Relaxed structures: Ga2Se3S2

In Ga2Se3S2, every Ga atom was replaced by Al or In. Each began in the structure of Ga2Se3S2, and the atoms and the lattice relaxed within its symmetry.

Ga2Se3S2 (Cm), relaxed in HSE06 (VASP):
{"group": "Cm", "cell": {"a": 10.396, "b": 6.307, "c": 7.319, "beta": 134.63}, "sites": [["Ga", "4b", 0.0019, 0.2502, 0.4939], ["S", "2a", 0.1484, 0, 0.4723], ["S", "2a", 0.3336, 0, 0.1816], ["Se", "2a", 0.1937, 0.5, 0.8556], ["Se", "2a", 0.3355, 0.5, 0.5223], ["Se", "2a", 0.4849, 0.5, 0.9803]]}

Ga2Se3S2 (Cm), relaxed in PBEsol (VASP):
{"group": "Cm", "cell": {"a": 10.04, "b": 6.265, "c": 7.102, "beta": 134.97}, "sites": [["Ga", "4b", 0.0001, 0.25, 0.493], ["S", "2a", 0.1657, 0, 0.4881], ["S", "2a", 0.3266, 0, 0.1582], ["Se", "2a", 0.0027, 0, 0.002], ["Se", "2a", 0.1857, 0.5, 0.8642], ["Se", "2a", 0.319, 0.5, 0.5015]]}

Ga2Se3S2 (Cm), relaxed in r2SCAN+D3(BJ) (GPAW):
{"group": "Cm", "cell": {"a": 10.106, "b": 6.284, "c": 7.143, "beta": 134.97}, "sites": [["Ga", "4b", 0.0004, 0.25, 0.4938], ["S", "2a", 0.1648, 0, 0.4888], ["S", "2a", 0.3285, 0, 0.1611], ["Se", "2a", 0.1854, 0.5, 0.8614], ["Se", "2a", 0.3217, 0.5, 0.5033], ["Se", "2a", 0.4989, 0.5, 0.9976]]}

Ga2Se3S2 (Cm), relaxed in LDA (SIESTA):
{"group": "Cm", "cell": {"a": 9.933, "b": 6.244, "c": 7.024, "beta": 134.94}, "sites": [["Ga", "4b", 0.0077, 0.25, 0.5074], ["S", "2a", 0.173, 0.5, 0.4967], ["S", "2a", 0.1779, 0, 0.8486], ["Se", "2a", 0.0006, 0, 0.9965], ["Se", "2a", 0.3116, 0.5, 0.1317], ["Se", "2a", 0.3216, 0, 0.5117]]}

Al2Se3S2 (Cm), relaxed in PBEsol (VASP):
{"group": "Cm", "cell": {"a": 10.01, "b": 6.226, "c": 7.077, "beta": 134.97}, "sites": [["Al", "4b", 0.0004, 0.25, 0.4914], ["S", "2a", 0.1668, 0, 0.4921], ["S", "2a", 0.328, 0, 0.1602], ["Se", "2a", 0.0011, 0, 0.0005], ["Se", "2a", 0.1841, 0.5, 0.8638], ["Se", "2a", 0.3191, 0.5, 0.5007]]}

Al2Se3S2 (Cm), relaxed in r2SCAN (VASP):
{"group": "Cm", "cell": {"a": 10.34, "b": 6.228, "c": 7.297, "beta": 134.84}, "sites": [["Al", "4b", 0.0013, 0.2501, 0.4926], ["S", "2a", 0.1517, 0, 0.4777], ["S", "2a", 0.3326, 0, 0.1788], ["Se", "2a", 0.1882, 0.5, 0.8533], ["Se", "2a", 0.3332, 0.5, 0.516], ["Se", "2a", 0.4916, 0.5, 0.9889]]}

Al2Se3S2 (Cm), relaxed in LDA (SIESTA):
{"group": "Cm", "cell": {"a": 9.888, "b": 6.213, "c": 6.993, "beta": 134.94}, "sites": [["Al", "4b", 0.0096, 0.25, 0.509], ["S", "2a", 0.1701, 0.5, 0.4938], ["S", "2a", 0.1765, 0, 0.8458], ["Se", "2a", 0.0003, 0, 0.9972], ["Se", "2a", 0.3115, 0.5, 0.1338], ["Se", "2a", 0.3224, 0, 0.5114]]}

In2Se3S2 (Cm), relaxed in PBEsol (VASP):
{"group": "Cm", "cell": {"a": 10.126, "b": 6.865, "c": 7.166, "beta": 134.9}, "sites": [["In", "4b", 0.0079, 0.2499, 0.5075], ["S", "2a", 0.179, 0, 0.8661], ["S", "2a", 0.189, 0.5, 0.5099], ["Se", "2a", 0.308, 0, 0.4983], ["Se", "2a", 0.3092, 0.5, 0.1173], ["Se", "2a", 0.499, 0.5, 0.9935]]}

In2Se3S2 (Cm), relaxed in r2SCAN (VASP):
{"group": "Cm", "cell": {"a": 10.343, "b": 6.921, "c": 7.32, "beta": 134.92}, "sites": [["In", "4b", 0.0078, 0.2499, 0.5078], ["S", "2a", 0.1708, 0, 0.8557], ["S", "2a", 0.1878, 0.5, 0.5178], ["Se", "2a", 0.3077, 0, 0.4887], ["Se", "2a", 0.3192, 0.5, 0.126], ["Se", "2a", 0.4989, 0.5, 0.996]]}

In2Se3S2 (Cm), relaxed in r2SCAN+D3(BJ) (GPAW):
{"group": "Cm", "cell": {"a": 10.157, "b": 6.875, "c": 7.183, "beta": 134.93}, "sites": [["In", "4b", 0.0081, 0.2499, 0.5076], ["S", "2a", 0.1787, 0, 0.8636], ["S", "2a", 0.1857, 0.5, 0.5066], ["Se", "2a", 0.3091, 0, 0.4978], ["Se", "2a", 0.3107, 0.5, 0.1203], ["Se", "2a", 0.4997, 0.5, 0.9964]]}

In2Se3S2 (Cm), relaxed in LDA (SIESTA):
{"group": "Cm", "cell": {"a": 10.011, "b": 6.832, "c": 7.081, "beta": 134.86}, "sites": [["In", "4b", 0.0086, 0.2499, 0.5075], ["S", "2a", 0.1844, 0.5, 0.4947], ["S", "2a", 0.1884, 0, 0.8728], ["Se", "2a", 0.2989, 0.5, 0.1133], ["Se", "2a", 0.312, 0, 0.5113], ["Se", "2a", 0.4991, 0.5, 0.9929]]}

Al2Se3S2 (Cm), held on the lattice of Ga2Se3S2, relaxed in HSE06 (VASP):
{"group": "Cm", "cell": {"a": 10.394, "b": 6.308, "c": 7.318, "beta": 134.64}, "sites": [["Al", "4b", 0.0027, 0.2503, 0.4936], ["S", "2a", 0.1464, 0, 0.4734], ["S", "2a", 0.3364, 0, 0.1881], ["Se", "2a", 0.192, 0.5, 0.8528], ["Se", "2a", 0.3372, 0.5, 0.5221], ["Se", "2a", 0.4826, 0.5, 0.9764]]}

Al2Se3S2 (Cm), held on the lattice of Ga2Se3S2, relaxed in PBEsol (VASP):
{"group": "Cm", "cell": {"a": 10.042, "b": 6.265, "c": 7.103, "beta": 134.97}, "sites": [["Al", "4b", 0.0004, 0.25, 0.4914], ["S", "2a", 0.1646, 0, 0.4896], ["S", "2a", 0.3282, 0, 0.1624], ["Se", "2a", 0.0011, 0, 0.0005], ["Se", "2a", 0.1842, 0.5, 0.862], ["Se", "2a", 0.321, 0.5, 0.5028]]}

Al2Se3S2 (Cm), held on the lattice of Ga2Se3S2, relaxed in r2SCAN (VASP):
{"group": "Cm", "cell": {"a": 10.301, "b": 6.3, "c": 7.274, "beta": 134.9}, "sites": [["Al", "4b", 0.0012, 0.25, 0.5099], ["S", "2a", 0.1525, 0, 0.8255], ["S", "2a", 0.3331, 0, 0.4876], ["Se", "2a", 0.1871, 0.5, 0.5213], ["Se", "2a", 0.3325, 0.5, 0.1507], ["Se", "2a", 0.4924, 0.5, 0.995]]}

Al2Se3S2 (Cm), held on the lattice of Ga2Se3S2, relaxed in LDA (SIESTA):
{"group": "Cm", "cell": {"a": 9.931, "b": 6.244, "c": 7.023, "beta": 134.94}, "sites": [["Al", "4b", 0.0094, 0.25, 0.509], ["S", "2a", 0.1705, 0.5, 0.4966], ["S", "2a", 0.1744, 0, 0.8436], ["Se", "2a", 0.0003, 0, 0.9973], ["Se", "2a", 0.3137, 0.5, 0.1353], ["Se", "2a", 0.3223, 0, 0.5093]]}
